Relaxed structures: Ge3As4

In Ge3As4, one As atom in 16 (site 2 of 4) was replaced by C, O or S. All runs used one cell of 28 atoms, in which the atoms and the lattice relaxed.

Ge3As4 (P31c), relaxed in PBE (CP2K):
{"group": "P31c", "cell": {"a": 10.544, "c": 7.577}, "sites": [["As", "2a", 0, 0, 0.1088], ["As", "2b", "1/3", "2/3", 0.0668], ["As", "6c", 0.0134, 0.6778, 0.922], ["As", "6c", 0.0865, 0.3804, 0.7759], ["Ge", "6c", 0.0755, 0.5642, 0.184], ["Ge", "6c", 0.076, 0.2505, 0.4916]]}

C substituting for As (site 2 of 4) in Ge3As4 (P31c), 1 in 16, relaxed in PBEsol (our DFT code):
{"group": "P3", "cell": {"a": 10.249, "c": 7.335}, "sites": [["As", "1a", 0, 0, 0.3905], ["As", "1b", "1/3", "2/3", 0.4469], ["As", "1c", "2/3", "1/3", 0.9494], ["As", "3d", 0.0137, 0.6767, 0.5868], ["As", "3d", 0.0945, 0.3737, 0.7173], ["As", "3d", 0.3242, 0.3236, 0.0884], ["As", "3d", 0.3719, 0.1078, 0.19], ["C", "1a", 0, 0, 0.9354], ["Ge", "3d", 0.0578, 0.2066, 0.9836], ["Ge", "3d", 0.0712, 0.5511, 0.3308], ["Ge", "3d", 0.2532, 0.079, 0.4982], ["Ge", "3d", 0.5115, 0.4399, 0.8335]]}

C substituting for As (site 2 of 4) in Ge3As4 (P31c), 1 in 16, relaxed in r2SCAN (our DFT code):
{"group": "P3", "cell": {"a": 10.272, "c": 7.451}, "sites": [["As", "1a", 0, 0, 0.5742], ["As", "1b", "1/3", "2/3", 0.0686], ["As", "1c", "2/3", "1/3", 0.5737], ["As", "3d", 0.0069, 0.6756, 0.9317], ["As", "3d", 0.0843, 0.3728, 0.7841], ["As", "3d", 0.3418, 0.3327, 0.4332], ["As", "3d", 0.3699, 0.0796, 0.2609], ["C", "1a", 0, 0, 0.0302], ["Ge", "3d", 0.0775, 0.5647, 0.1871], ["Ge", "3d", 0.0794, 0.2591, 0.49], ["Ge", "3d", 0.2107, 0.0602, 0.9981], ["Ge", "3d", 0.5164, 0.438, 0.6965]]}

C substituting for As (site 2 of 4) in Ge3As4 (P31c), 1 in 16, relaxed in PBE (CP2K):
{"group": "P3", "cell": {"a": 10.51, "c": 7.502}, "sites": [["As", "1a", 0, 0, 0.3895], ["As", "1b", "1/3", "2/3", 0.9379], ["As", "1c", "2/3", "1/3", 0.4347], ["As", "3d", 0.0023, 0.3249, 0.0887], ["As", "3d", 0.1103, 0.744, 0.1902], ["As", "3d", 0.3379, 0.0165, 0.5897], ["As", "3d", 0.3644, 0.2695, 0.7158], ["C", "1a", 0, 0, 0.939], ["Ge", "3d", 0.0699, 0.5114, 0.834], ["Ge", "3d", 0.0816, 0.8321, 0.4985], ["Ge", "3d", 0.2047, 0.1456, 0.9863], ["Ge", "3d", 0.5173, 0.0703, 0.3323]]}

O substituting for As (site 2 of 4) in Ge3As4 (P31c), 1 in 16, relaxed in PBEsol (our DFT code):
{"group": "P3", "cell": {"a": 10.229, "c": 7.429}, "sites": [["As", "1a", 0, 0, 0.3708], ["As", "1b", "1/3", "2/3", 0.9527], ["As", "1c", "2/3", "1/3", 0.4476], ["As", "3d", 0.0031, 0.3313, 0.5947], ["As", "3d", 0.0144, 0.3253, 0.0868], ["As", "3d", 0.0922, 0.7137, 0.1972], ["As", "3d", 0.3686, 0.2559, 0.704], ["Ge", "3d", 0.0671, 0.5196, 0.8451], ["Ge", "3d", 0.0701, 0.8217, 0.4888], ["Ge", "3d", 0.2139, 0.152, 0.9854], ["Ge", "3d", 0.5051, 0.0707, 0.3311], ["O", "1a", 0, 0, 0.9372]]}

O substituting for As (site 2 of 4) in Ge3As4 (P31c), 1 in 16, relaxed in r2SCAN (our DFT code):
{"group": "P3", "cell": {"a": 10.271, "c": 7.504}, "sites": [["As", "1a", 0, 0, 0.581], ["As", "1b", "1/3", "2/3", 0.0653], ["As", "1c", "2/3", "1/3", 0.5702], ["As", "3d", 0.0068, 0.6773, 0.9315], ["As", "3d", 0.0822, 0.3788, 0.7811], ["As", "3d", 0.3381, 0.3325, 0.4307], ["As", "3d", 0.3726, 0.0805, 0.2684], ["Ge", "3d", 0.0775, 0.5646, 0.186], ["Ge", "3d", 0.0779, 0.2592, 0.4942], ["Ge", "3d", 0.2191, 0.06, 0.9986], ["Ge", "3d", 0.5116, 0.4333, 0.693], ["O", "1a", 0, 0, 0.025]]}

O substituting for As (site 2 of 4) in Ge3As4 (P31c), 1 in 16, relaxed in PBE (CP2K):
{"group": "P3", "cell": {"a": 10.54, "c": 7.636}, "sites": [["As", "1a", 0, 0, 0.3715], ["As", "1b", "1/3", "2/3", 0.9358], ["As", "1c", "2/3", "1/3", 0.4416], ["As", "3d", 0.009, 0.3279, 0.0922], ["As", "3d", 0.1048, 0.7394, 0.1919], ["As", "3d", 0.3315, 0.0044, 0.5953], ["As", "3d", 0.3568, 0.2494, 0.7004], ["Ge", "3d", 0.0674, 0.5158, 0.8438], ["Ge", "3d", 0.0762, 0.8323, 0.4893], ["Ge", "3d", 0.2129, 0.1477, 0.9861], ["Ge", "3d", 0.5118, 0.0696, 0.3395], ["O", "1a", 0, 0, 0.9435]]}

S substituting for As (site 2 of 4) in Ge3As4 (P31c), 1 in 16, relaxed in PBEsol (our DFT code):
{"group": "P3", "cell": {"a": 10.257, "c": 7.404}, "sites": [["As", "1a", 0, 0, 0.3702], ["As", "1b", "1/3", "2/3", 0.4405], ["As", "1c", "2/3", "1/3", 0.9424], ["As", "3d", 0.0072, 0.6836, 0.5853], ["As", "3d", 0.0923, 0.3864, 0.7195], ["As", "3d", 0.324, 0.3106, 0.0807], ["As", "3d", 0.3921, 0.089, 0.2217], ["Ge", "3d", 0.0671, 0.2467, 0.0014], ["Ge", "3d", 0.0741, 0.5738, 0.3231], ["Ge", "3d", 0.2484, 0.0668, 0.4992], ["Ge", "3d", 0.5081, 0.434, 0.8242], ["S", "1a", 0, 0, 0.8889]]}

S substituting for As (site 2 of 4) in Ge3As4 (P31c), 1 in 16, relaxed in r2SCAN (our DFT code):
{"group": "P3", "cell": {"a": 10.36, "c": 7.521}, "sites": [["As", "1a", 0, 0, 0.3995], ["As", "1b", "1/3", "2/3", 0.4262], ["As", "1c", "2/3", "1/3", 0.9272], ["As", "3d", 0.0056, 0.6755, 0.5725], ["As", "3d", 0.0798, 0.3821, 0.7301], ["As", "3d", 0.3299, 0.3206, 0.0713], ["As", "3d", 0.3838, 0.0793, 0.2316], ["Ge", "3d", 0.0731, 0.2544, 0.0075], ["Ge", "3d", 0.078, 0.5727, 0.3118], ["Ge", "3d", 0.2523, 0.0714, 0.5081], ["Ge", "3d", 0.5083, 0.4298, 0.8116], ["S", "1a", 0, 0, 0.9212]]}

S substituting for As (site 2 of 4) in Ge3As4 (P31c), 1 in 16, relaxed in PBE (CP2K):
{"group": "P3", "cell": {"a": 10.508, "c": 7.612}, "sites": [["As", "1a", 0, 0, 0.6115], ["As", "1b", "1/3", "2/3", 0.0711], ["As", "1c", "2/3", "1/3", 0.5718], ["As", "3d", 0.0156, 0.6836, 0.9236], ["As", "3d", 0.0867, 0.3827, 0.7731], ["As", "3d", 0.3325, 0.3205, 0.4219], ["As", "3d", 0.3797, 0.0869, 0.2754], ["Ge", "3d", 0.0737, 0.2498, 0.4931], ["Ge", "3d", 0.0746, 0.5648, 0.1843], ["Ge", "3d", 0.2512, 0.0745, 0.9933], ["Ge", "3d", 0.5062, 0.4318, 0.6847], ["S", "1a", 0, 0, 0.0893]]}
